Relaxed structures: Hf5S8Se2

In Hf5S8Se2, one S atom in 24 (site 6 of 8) was replaced by N, P or As. All runs used one cell of 45 atoms, in which the atoms and the lattice relaxed.

Hf5S8Se2 (P3m1), relaxed in BEEF-vdW (VASP):
{"group": "P3m1", "cell": {"a": 3.676, "c": 31.825}, "sites": [["Hf", "1a", 0, 0, 0.2032], ["Hf", "1a", 0, 0, 0.3989], ["Hf", "1a", 0, 0, 0.6048], ["Hf", "1a", 0, 0, 0.8006], ["Hf", "1a", 0, 0, 0.9974], ["S", "1b", "1/3", "2/3", 0.3539], ["S", "1b", "1/3", "2/3", 0.7556], ["S", "1b", "1/3", "2/3", 0.9524], ["S", "1c", "2/3", "1/3", 0.0424], ["S", "1c", "2/3", "1/3", 0.2474], ["S", "1c", "2/3", "1/3", 0.4439], ["S", "1c", "2/3", "1/3", 0.649], ["S", "1c", "2/3", "1/3", 0.8456], ["Se", "1b", "1/3", "2/3", 0.1516], ["Se", "1b", "1/3", "2/3", 0.5531]]}

Hf5S8Se2 (P3m1), relaxed in HSE06+D3(BJ) (our DFT code):
{"group": "P3m1", "cell": {"a": 3.618, "c": 28.716}, "sites": [["Hf", "1a", 0, 0, 0.2029], ["Hf", "1a", 0, 0, 0.3992], ["Hf", "1a", 0, 0, 0.6043], ["Hf", "1a", 0, 0, 0.8006], ["Hf", "1a", 0, 0, 0.9979], ["S", "1b", "1/3", "2/3", 0.3493], ["S", "1b", "1/3", "2/3", 0.7507], ["S", "1b", "1/3", "2/3", 0.948], ["S", "1c", "2/3", "1/3", 0.0478], ["S", "1c", "2/3", "1/3", 0.2521], ["S", "1c", "2/3", "1/3", 0.4492], ["S", "1c", "2/3", "1/3", 0.6534], ["S", "1c", "2/3", "1/3", 0.8505], ["Se", "1b", "1/3", "2/3", 0.1463], ["Se", "1b", "1/3", "2/3", 0.5477]]}

Hf5S8Se2 (P3m1), relaxed in rev-vdW-DF2 (CP2K):
{"group": "P3m1", "cell": {"a": 3.64, "c": 29.421}, "sites": [["Hf", "1a", 0, 0, 0.0025], ["Hf", "1a", 0, 0, 0.1998], ["Hf", "1a", 0, 0, 0.3954], ["Hf", "1a", 0, 0, 0.6009], ["Hf", "1a", 0, 0, 0.7961], ["S", "1b", "1/3", "2/3", 0.0516], ["S", "1b", "1/3", "2/3", 0.2489], ["S", "1b", "1/3", "2/3", 0.65], ["S", "1c", "2/3", "1/3", 0.1508], ["S", "1c", "2/3", "1/3", 0.3472], ["S", "1c", "2/3", "1/3", 0.5519], ["S", "1c", "2/3", "1/3", 0.7479], ["S", "1c", "2/3", "1/3", 0.9535], ["Se", "1b", "1/3", "2/3", 0.4514], ["Se", "1b", "1/3", "2/3", 0.8521]]}

N substituting for S (site 6 of 8) in Hf5S8Se2 (P3m1), 1 in 24, relaxed in r2SCAN+D3(BJ) (our DFT code):
{"group": "P31m", "cell": {"a": 6.289, "c": 29.827}, "sites": [["Hf", "3c", 0, 0.6666, 0.6006], ["Hf", "3c", 0, "2/3", 0.3955], ["Hf", "3c", 0, 0.6667, 0.1995], ["Hf", "3c", 0, 0.6667, 0.0026], ["Hf", "3c", 0, 0.6943, 0.7922], ["N", "1a", 0, 0, 0.7694], ["S", "1a", 0, 0, 0.1515], ["S", "1a", 0, 0, 0.3482], ["S", "1a", 0, 0, 0.5524], ["S", "1a", 0, 0, 0.9544], ["S", "2b", "1/3", "2/3", 0.1515], ["S", "2b", "1/3", "2/3", 0.3482], ["S", "2b", "1/3", "2/3", 0.5524], ["S", "2b", "1/3", "2/3", 0.7478], ["S", "2b", "1/3", "2/3", 0.9547], ["S", "3c", 0, 0.3328, 0.6487], ["S", "3c", 0, 0.3333, 0.0509], ["S", "3c", 0, "1/3", 0.2477], ["Se", "3c", 0, 0.3333, 0.4502], ["Se", "3c", 0, 0.3478, 0.8505]]}

N substituting for S (site 6 of 8) in Hf5S8Se2 (P3m1), 1 in 24, relaxed in rVV10 (our DFT code):
{"group": "P31m", "cell": {"a": 6.357, "c": 29.721}, "sites": [["Hf", "3c", 0, 0.6666, 0.6011], ["Hf", "3c", 0, 0.6667, 0.3952], ["Hf", "3c", 0, 0.6667, 0.1993], ["Hf", "3c", 0, 0.6667, 0.0026], ["Hf", "3c", 0, 0.6943, 0.7917], ["N", "1a", 0, 0, 0.7685], ["S", "1a", 0, 0, 0.1505], ["S", "1a", 0, 0, 0.3472], ["S", "1a", 0, 0, 0.5519], ["S", "1a", 0, 0, 0.9535], ["S", "2b", "1/3", "2/3", 0.1505], ["S", "2b", "1/3", "2/3", 0.3472], ["S", "2b", "1/3", "2/3", 0.552], ["S", "2b", "1/3", "2/3", 0.7469], ["S", "2b", "1/3", "2/3", 0.9538], ["S", "3c", 0, 0.3327, 0.6498], ["S", "3c", 0, 0.3332, 0.0516], ["S", "3c", 0, "1/3", 0.2483], ["Se", "3c", 0, 0.3333, 0.4513], ["Se", "3c", 0, 0.3472, 0.8516]]}

N substituting for S (site 6 of 8) in Hf5S8Se2 (P3m1), 1 in 24, relaxed in BEEF-vdW (VASP):
{"group": "P31m", "cell": {"a": 6.329, "c": 31.935}, "sites": [["Hf", "3c", 0, 0.3053, 0.2082], ["Hf", "3c", 0, 0.3333, 0.9969], ["Hf", "3c", 0, 0.3333, 0.3994], ["Hf", "3c", 0, "1/3", 0.6047], ["Hf", "3c", 0, "1/3", 0.8002], ["N", "1a", 0, 0, 0.2295], ["S", "1a", 0, 0, 0.0421], ["S", "1a", 0, 0, 0.4447], ["S", "1a", 0, 0, 0.649], ["S", "1a", 0, 0, 0.8453], ["S", "2b", "1/3", "2/3", 0.042], ["S", "2b", "1/3", "2/3", 0.2497], ["S", "2b", "1/3", "2/3", 0.4446], ["S", "2b", "1/3", "2/3", 0.649], ["S", "2b", "1/3", "2/3", 0.8453], ["S", "3c", 0, "2/3", 0.755], ["S", "3c", 0, 0.6667, 0.9517], ["S", "3c", 0, 0.6671, 0.3543], ["Se", "3c", 0, 0.6529, 0.1528], ["Se", "3c", 0, 0.6667, 0.5528]]}

N substituting for S (site 6 of 8) in Hf5S8Se2 (P3m1), 1 in 24, relaxed in HSE06+D3(BJ) (our DFT code):
{"group": "P31m", "cell": {"a": 6.228, "c": 28.824}, "sites": [["Hf", "3c", 0, 0.3065, 0.208], ["Hf", "3c", 0, 0.3332, 0.9978], ["Hf", "3c", 0, 0.3333, 0.8007], ["Hf", "3c", 0, 0.3333, 0.6043], ["Hf", "3c", 0, 0.3334, 0.3991], ["N", "1a", 0, 0, 0.232], ["S", "1a", 0, 0, 0.0481], ["S", "1a", 0, 0, 0.4494], ["S", "1a", 0, 0, 0.6536], ["S", "1a", 0, 0, 0.8507], ["S", "2b", "1/3", "2/3", 0.0477], ["S", "2b", "1/3", "2/3", 0.2542], ["S", "2b", "1/3", "2/3", 0.4493], ["S", "2b", "1/3", "2/3", 0.6536], ["S", "2b", "1/3", "2/3", 0.8507], ["S", "3c", 0, 0.6667, 0.7505], ["S", "3c", 0, 0.6668, 0.9476], ["S", "3c", 0, 0.6676, 0.3491], ["Se", "3c", 0, 0.6517, 0.1474], ["Se", "3c", 0, 0.6667, 0.5474]]}

N substituting for S (site 6 of 8) in Hf5S8Se2 (P3m1), 1 in 24, relaxed in rev-vdW-DF2 (CP2K):
{"group": "P31m", "cell": {"a": 6.268, "c": 29.511}, "sites": [["Hf", "3c", 0, 0.6666, 0.6011], ["Hf", "3c", 0, 0.6667, 0.3954], ["Hf", "3c", 0, 0.6667, 0.1997], ["Hf", "3c", 0, 0.6668, 0.0025], ["Hf", "3c", 0, 0.6942, 0.7913], ["N", "1a", 0, 0, 0.768], ["S", "1a", 0, 0, 0.1506], ["S", "1a", 0, 0, 0.347], ["S", "1a", 0, 0, 0.5518], ["S", "1a", 0, 0, 0.9532], ["S", "2b", "1/3", "2/3", 0.1506], ["S", "2b", "1/3", "2/3", 0.347], ["S", "2b", "1/3", "2/3", 0.5518], ["S", "2b", "1/3", "2/3", 0.7459], ["S", "2b", "1/3", "2/3", 0.9535], ["S", "3c", 0, 0.3326, 0.6502], ["S", "3c", 0, 0.3333, 0.0519], ["S", "3c", 0, 0.3333, 0.249], ["Se", "3c", 0, "1/3", 0.4517], ["Se", "3c", 0, 0.3472, 0.8512]]}

P substituting for S (site 6 of 8) in Hf5S8Se2 (P3m1), 1 in 24, relaxed in r2SCAN+D3(BJ) (our DFT code):
{"group": "P31m", "cell": {"a": 6.328, "c": 29.526}, "sites": [["Hf", "3c", 0, 0.3306, 0.2036], ["Hf", "3c", 0, 0.3333, 0.9993], ["Hf", "3c", 0, 0.3333, 0.3974], ["Hf", "3c", 0, 0.3333, 0.6037], ["Hf", "3c", 0, 0.3333, 0.8011], ["P", "1a", 0, 0, 0.252], ["S", "1a", 0, 0, 0.0475], ["S", "1a", 0, 0, 0.4458], ["S", "1a", 0, 0, 0.6512], ["S", "1a", 0, 0, 0.8494], ["S", "2b", "1/3", "2/3", 0.0476], ["S", "2b", "1/3", "2/3", 0.2504], ["S", "2b", "1/3", "2/3", 0.4457], ["S", "2b", "1/3", "2/3", 0.6512], ["S", "2b", "1/3", "2/3", 0.8494], ["S", "3c", 0, 0.6666, 0.951], ["S", "3c", 0, 0.6667, 0.7528], ["S", "3c", 0, 0.6675, 0.3492], ["Se", "3c", 0, 0.6664, 0.148], ["Se", "3c", 0, 0.6666, 0.5489]]}

P substituting for S (site 6 of 8) in Hf5S8Se2 (P3m1), 1 in 24, relaxed in rVV10 (our DFT code):
{"group": "P31m", "cell": {"a": 6.393, "c": 29.476}, "sites": [["Hf", "3c", 0, 0.3295, 0.2038], ["Hf", "3c", 0, 0.3333, 0.9985], ["Hf", "3c", 0, 0.3333, 0.398], ["Hf", "3c", 0, 0.3333, 0.6043], ["Hf", "3c", 0, 0.3333, 0.801], ["P", "1a", 0, 0, 0.253], ["S", "1a", 0, 0, 0.0475], ["S", "1a", 0, 0, 0.4472], ["S", "1a", 0, 0, 0.6524], ["S", "1a", 0, 0, 0.85], ["S", "2b", "1/3", "2/3", 0.0475], ["S", "2b", "1/3", "2/3", 0.2512], ["S", "2b", "1/3", "2/3", 0.4471], ["S", "2b", "1/3", "2/3", 0.6524], ["S", "2b", "1/3", "2/3", 0.85], ["S", "3c", 0, 0.6666, 0.9495], ["S", "3c", 0, 0.6667, 0.752], ["S", "3c", 0, 0.6675, 0.3491], ["Se", "3c", 0, 0.6657, 0.1466], ["Se", "3c", 0, 0.6666, 0.5482]]}

P substituting for S (site 6 of 8) in Hf5S8Se2 (P3m1), 1 in 24, relaxed in BEEF-vdW (VASP):
{"group": "P31m", "cell": {"a": 6.352, "c": 31.938}, "sites": [["Hf", "3c", 0, 0.3276, 0.7949], ["Hf", "3c", 0, "1/3", 0.1997], ["Hf", "3c", 0, "1/3", 0.3957], ["Hf", "3c", 0, 0.3333, 0.0029], ["Hf", "3c", 0, 0.3334, 0.6009], ["P", "1a", 0, 0, 0.7498], ["S", "1a", 0, 0, 0.1548], ["S", "1a", 0, 0, 0.3516], ["S", "1a", 0, 0, 0.5558], ["S", "1a", 0, 0, 0.9579], ["S", "2b", "1/3", "2/3", 0.1548], ["S", "2b", "1/3", "2/3", 0.3516], ["S", "2b", "1/3", "2/3", 0.5558], ["S", "2b", "1/3", "2/3", 0.7517], ["S", "2b", "1/3", "2/3", 0.958], ["S", "3c", 0, "2/3", 0.2448], ["S", "3c", 0, 0.6667, 0.0479], ["S", "3c", 0, 0.6667, 0.6458], ["Se", "3c", 0, 0.664, 0.8489], ["Se", "3c", 0, 0.6667, 0.4474]]}

P substituting for S (site 6 of 8) in Hf5S8Se2 (P3m1), 1 in 24, relaxed in HSE06+D3(BJ) (our DFT code):
{"group": "P31m", "cell": {"a": 6.262, "c": 28.559}, "sites": [["Hf", "3c", 0, 0.6667, 0.199], ["Hf", "3c", 0, 0.6667, 0.3965], ["Hf", "3c", 0, 0.6667, 0.6024], ["Hf", "3c", 0, 0.6668, 0.0007], ["Hf", "3c", 0, 0.6698, 0.7962], ["P", "1a", 0, 0, 0.7455], ["S", "1a", 0, 0, 0.1487], ["S", "1a", 0, 0, 0.347], ["S", "1a", 0, 0, 0.552], ["S", "1a", 0, 0, 0.9505], ["S", "2b", "1/3", "2/3", 0.1487], ["S", "2b", "1/3", "2/3", 0.347], ["S", "2b", "1/3", "2/3", 0.5522], ["S", "2b", "1/3", "2/3", 0.7475], ["S", "2b", "1/3", "2/3", 0.9504], ["S", "3c", 0, 0.332, 0.6526], ["S", "3c", 0, 0.3333, 0.2492], ["S", "3c", 0, 0.3334, 0.0509], ["Se", "3c", 0, 0.3334, 0.4534], ["Se", "3c", 0, 0.3343, 0.854]]}

P substituting for S (site 6 of 8) in Hf5S8Se2 (P3m1), 1 in 24, relaxed in rev-vdW-DF2 (CP2K):
{"group": "P31m", "cell": {"a": 6.299, "c": 29.328}, "sites": [["Hf", "3c", 0, 0.6667, 0.1995], ["Hf", "3c", 0, "2/3", 0.3955], ["Hf", "3c", 0, 0.6667, 0.6016], ["Hf", "3c", 0, 0.6667, 0.0023], ["Hf", "3c", 0, 0.6702, 0.7956], ["P", "1a", 0, 0, 0.7457], ["S", "1a", 0, 0, 0.1502], ["S", "1a", 0, 0, 0.347], ["S", "1a", 0, 0, 0.5522], ["S", "1a", 0, 0, 0.953], ["S", "2b", "1/3", "2/3", 0.1502], ["S", "2b", "1/3", "2/3", 0.347], ["S", "2b", "1/3", "2/3", 0.5523], ["S", "2b", "1/3", "2/3", 0.7477], ["S", "2b", "1/3", "2/3", 0.953], ["S", "3c", 0, 0.3326, 0.6508], ["S", "3c", 0, 0.3333, 0.2487], ["S", "3c", 0, 0.3333, 0.0515], ["Se", "3c", 0, 0.3334, 0.4517], ["Se", "3c", 0, 0.3347, 0.8532]]}

As substituting for S (site 6 of 8) in Hf5S8Se2 (P3m1), 1 in 24, relaxed in r2SCAN+D3(BJ) (our DFT code):
{"group": "P31m", "cell": {"a": 6.331, "c": 29.605}, "sites": [["As", "1a", 0, 0, 0.2554], ["Hf", "3c", 0, 0.3333, 0.3983], ["Hf", "3c", 0, 0.3333, 0.9986], ["Hf", "3c", 0, 0.3333, 0.6041], ["Hf", "3c", 0, 0.3333, 0.8009], ["Hf", "3c", 0, 0.3344, 0.2026], ["S", "1a", 0, 0, 0.0467], ["S", "1a", 0, 0, 0.4465], ["S", "1a", 0, 0, 0.6514], ["S", "1a", 0, 0, 0.849], ["S", "2b", "1/3", "2/3", 0.0467], ["S", "2b", "1/3", "2/3", 0.2498], ["S", "2b", "1/3", "2/3", 0.4464], ["S", "2b", "1/3", "2/3", 0.6514], ["S", "2b", "1/3", "2/3", 0.849], ["S", "3c", 0, 0.6666, 0.9505], ["S", "3c", 0, 0.6667, 0.7528], ["S", "3c", 0, 0.6674, 0.3502], ["Se", "3c", 0, 0.6666, 0.5494], ["Se", "3c", 0, 0.6682, 0.1475]]}

As substituting for S (site 6 of 8) in Hf5S8Se2 (P3m1), 1 in 24, relaxed in rVV10 (our DFT code):
{"group": "P31m", "cell": {"a": 6.396, "c": 29.559}, "sites": [["As", "1a", 0, 0, 0.2567], ["Hf", "3c", 0, 0.3333, 0.399], ["Hf", "3c", 0, 0.3333, 0.9978], ["Hf", "3c", 0, "1/3", 0.6047], ["Hf", "3c", 0, 0.3333, 0.8009], ["Hf", "3c", 0, 0.3341, 0.2026], ["S", "1a", 0, 0, 0.0466], ["S", "1a", 0, 0, 0.4479], ["S", "1a", 0, 0, 0.6526], ["S", "1a", 0, 0, 0.8497], ["S", "2b", "1/3", "2/3", 0.0467], ["S", "2b", "1/3", "2/3", 0.2504], ["S", "2b", "1/3", "2/3", 0.4478], ["S", "2b", "1/3", "2/3", 0.6526], ["S", "2b", "1/3", "2/3", 0.8497], ["S", "3c", 0, 0.6666, 0.949], ["S", "3c", 0, 0.6667, 0.752], ["S", "3c", 0, 0.6675, 0.3501], ["Se", "3c", 0, 0.6666, 0.5487], ["Se", "3c", 0, 0.6677, 0.1459]]}

As substituting for S (site 6 of 8) in Hf5S8Se2 (P3m1), 1 in 24, relaxed in BEEF-vdW (VASP):
{"group": "P31m", "cell": {"a": 6.358, "c": 31.911}, "sites": [["As", "1a", 0, 0, 0.254], ["Hf", "3c", 0, 0.3324, 0.2033], ["Hf", "3c", 0, "1/3", 0.6049], ["Hf", "3c", 0, "1/3", 0.8004], ["Hf", "3c", 0, 0.3333, 0.9968], ["Hf", "3c", 0, 0.3333, 0.3994], ["S", "1a", 0, 0, 0.0417], ["S", "1a", 0, 0, 0.4444], ["S", "1a", 0, 0, 0.6491], ["S", "1a", 0, 0, 0.8453], ["S", "2b", "1/3", "2/3", 0.0417], ["S", "2b", "1/3", "2/3", 0.2473], ["S", "2b", "1/3", "2/3", 0.4444], ["S", "2b", "1/3", "2/3", 0.6491], ["S", "2b", "1/3", "2/3", 0.8453], ["S", "3c", 0, "2/3", 0.7554], ["S", "3c", 0, 0.6667, 0.9518], ["S", "3c", 0, 0.6667, 0.3545], ["Se", "3c", 0, 0.6663, 0.1503], ["Se", "3c", 0, "2/3", 0.5533]]}

As substituting for S (site 6 of 8) in Hf5S8Se2 (P3m1), 1 in 24, relaxed in HSE06+D3(BJ) (our DFT code):
{"group": "P31m", "cell": {"a": 6.265, "c": 28.619}, "sites": [["As", "1a", 0, 0, 0.2579], ["Hf", "3c", 0, 0.3333, 0.3984], ["Hf", "3c", 0, 0.3333, 0.9988], ["Hf", "3c", 0, 0.3333, 0.6038], ["Hf", "3c", 0, 0.3333, 0.8009], ["Hf", "3c", 0, 0.3343, 0.2028], ["S", "1a", 0, 0, 0.0488], ["S", "1a", 0, 0, 0.4486], ["S", "1a", 0, 0, 0.6531], ["S", "1a", 0, 0, 0.851], ["S", "2b", "1/3", "2/3", 0.0489], ["S", "2b", "1/3", "2/3", 0.252], ["S", "2b", "1/3", "2/3", 0.4484], ["S", "2b", "1/3", "2/3", 0.6531], ["S", "2b", "1/3", "2/3", 0.851], ["S", "3c", 0, 0.6666, 0.9487], ["S", "3c", 0, 0.6667, 0.7508], ["S", "3c", 0, 0.6679, 0.3482], ["Se", "3c", 0, 0.6666, 0.547], ["Se", "3c", 0, 0.6675, 0.1454]]}

As substituting for S (site 6 of 8) in Hf5S8Se2 (P3m1), 1 in 24, relaxed in rev-vdW-DF2 (CP2K):
{"group": "P31m", "cell": {"a": 6.303, "c": 29.397}, "sites": [["As", "1a", 0, 0, 0.2573], ["Hf", "3c", 0, 0.3333, 0.3996], ["Hf", "3c", 0, 0.3333, 0.9962], ["Hf", "3c", 0, "1/3", 0.6059], ["Hf", "3c", 0, 0.3333, 0.8005], ["Hf", "3c", 0, 0.334, 0.2025], ["S", "1a", 0, 0, 0.0453], ["S", "1a", 0, 0, 0.4488], ["S", "1a", 0, 0, 0.6542], ["S", "1a", 0, 0, 0.8496], ["S", "2b", "1/3", "2/3", 0.0453], ["S", "2b", "1/3", "2/3", 0.2508], ["S", "2b", "1/3", "2/3", 0.4487], ["S", "2b", "1/3", "2/3", 0.6542], ["S", "2b", "1/3", "2/3", 0.8496], ["S", "3c", 0, 0.6667, 0.9471], ["S", "3c", 0, 0.6667, 0.7515], ["S", "3c", 0, 0.6673, 0.3504], ["Se", "3c", 0, 0.6666, 0.5498], ["Se", "3c", 0, 0.667, 0.1455]]}
